Relaxed structures: In4Te2SeS

Sheets with different numbers of (001) layers were taken from layered In4Te2SeS, stacked as in the bulk. Indices refer to the conventional cell of the ordered crystal (Pm). Each sheet stands free in vacuum, and its atoms and in-plane lattice relaxed.

A sheet of In4Te2SeS (Pm), 1 layer, relaxed in PBE+D3(BJ) (VASP):
8
Lattice="4.1413 0 0 0 7.1195 0 0 0 18.7411" pbc="T T F"
Te 2.071 3.836 6.474
S 0 0.272 6.888
In 0 2.584 7.964
In 2.071 6.275 7.961
In 0 2.619 10.752
In 2.071 6.262 10.76
Se 0 0.28 12.018
Te 2.071 3.842 12.248

A sheet of In4Te2SeS (Pm), 2 layers, relaxed in PBE+D3(BJ) (VASP):
16
Lattice="4.149 0 0 0 7.1188 0 0 0 27.2692" pbc="T T F"
Te 2.075 3.831 6.464
S 0 0.269 6.892
In 0 2.587 7.956
In 2.075 6.267 7.955
In 0 2.632 10.744
In 2.075 6.248 10.754
Se 0 0.283 11.991
Te 2.075 3.831 12.252
Te 2.075 6.553 15.034
S 0 2.974 15.409
In 2.075 1.879 16.5
In 0 5.284 16.495
In 2.075 1.867 19.299
In 0 5.321 19.281
Se 0 2.99 20.563
Te 2.075 6.553 20.765
